Monoclinic Ge3SeS5 from first principles

Ge3SeS5 was built from GeSe2 (Fdd2) by replacing 83.3% of the Se by S in an ordered pattern.

The geometry is from PBE (VASP, 500 eV cutoff) under symmetry constraints. Single-point runs followed with the hybrid HSE06@PBE (GPAW) and GLLB-SC (GPAW).

Computing times, on virtual CPUs of a shared server
Method | k-points | One run
PBE (VASP) | 3×3×3 | not given
GLLB-SC (GPAW) | 3×3×3 | 9.2 min on 2 CPUs
HSE06@PBE (GPAW) | 2×2×2 | 4.9 min on 4 CPUs
One run is the wall time to compute the 18-atom cell from scratch, at fixed geometry with those k-points, plus any analysis of its bands, orbitals and charges, which differs between methods.

The formation energy's elemental references include the S8 molecule.

Monoclinic, C2 (No. 5), with a = 11.405 Å, b = 8.454 Å, c = 12.781 Å, β = 116.4°
Ge 2b (0, 0.232, 1/2), 2a (0, 0.986, 0), 4c (0.2221, 0.751, 0.2263), 4c (0.4982, 0.498, 0.2737)
S 4c (0.1163, 0.403, 0.6444), 4c (0.0260, 0.156, 0.1445), 4c (0.1353, 0.089, 0.4516), 4c (0.1840, 0.845, 0.0495), 4c (0.0450, 0.742, 0.2609)
Se 4c (0.2741, 0.476, 0.2363)

Property | Method and value
Band gap (eV) | PBE gives 2.02, HSE06@PBE gives 3.08, GLLB-SC gives 3.69
Formation energy (eV/atom) | PBE gives −0.320
Volume per atom (Å³) | PBE gives 30.67
Harmonic-mean electron mass (m_e) | GLLB-SC gives 0.466

In PBE the gap is indirect; the valence edge is mainly S p and Se p. The machine-learned potential PET-OMat-S+D3(BJ) has no result, as it relaxes the crystal to another structure.